Computed properties of Rb2LiTlI4 (P2/m)

Rb2LiTlI4 was modelled from Cs2KTlBr4 (P2/m) by replacing Cs by Rb, then replacing Br by I, then replacing K by Li.

Our DFT code relaxed the cell in HSE06, with our DFT code's soft PAW datasets, plane waves to 420 eV, Gaussian smearing of 0.02 eV. A copy was also relaxed with r2SCAN (our DFT code) and r2SCAN+rVV10+SOC (our DFT code).

Computing times, on virtual CPUs of a shared AMD EPYC server
Method | k-points | One run
HSE06 (our DFT code) | 3×5×3 | 59 s on 2 CPUs
r2SCAN (our DFT code) | 3×5×3 | 54 s on 1 CPU
r2SCAN+rVV10+SOC (our DFT code) | 3×5×3 | 51 s on 2 CPUs
DSH+SOC (our DFT code) | 2×3×2 | 3.1 min on 4 CPUs
One run is the wall time to compute the 8-atom cell from scratch, at fixed geometry with those k-points, plus any analysis of its bands, orbitals and charges, which differs between methods. One run of DSH+SOC (our DFT code) leaves out the run for its permittivity.

A machine-learned potential finds that this structure, once disturbed, distorts and gains at least 16 meV per atom. The formation energy's elemental references include the I2 molecule.

{"space_group": "P2/m (No. 10)", "abc_angstrom": [8.589, 5.013, 8.597], "angles": [90, 109.05, 90], "sites": [["Li", "1f", 0, 0.5, 0.5], ["I", "2m", 0.2281, 0, 0.7221], ["I", "2n", 0.2244, 0.5, 0.2886], ["Rb", "1a", 0, 0, 0], ["Rb", "1e", 0.5, 0.5, 0], ["Tl", "1g", 0.5, 0, 0.5]]}

At 0 K, HSE06 finds it unstable, with imaginary vibration at the zone centre (down to 121i cm⁻¹).

Band gap (eV): HSE06 gives 3.89, r2SCAN gives 3.56, r2SCAN+rVV10+SOC gives 3.14
Formation energy (eV/atom): HSE06 gives −1.356, r2SCAN gives −1.469, r2SCAN+rVV10+SOC gives −1.502
Volume per atom (Å³): HSE06 gives 43.74, r2SCAN gives 43.17, r2SCAN+rVV10+SOC gives 41.46
Harmonic-mean electron mass (m_e): r2SCAN gives 0.551, r2SCAN+rVV10+SOC gives 0.577

In HSE06 the gap is indirect. AK13 in the program VASP disagrees on the harmonic-mean electron mass, giving 1.164 m_e. LDA in our DFT code disagrees on the volume per atom, giving 38.22 Å³.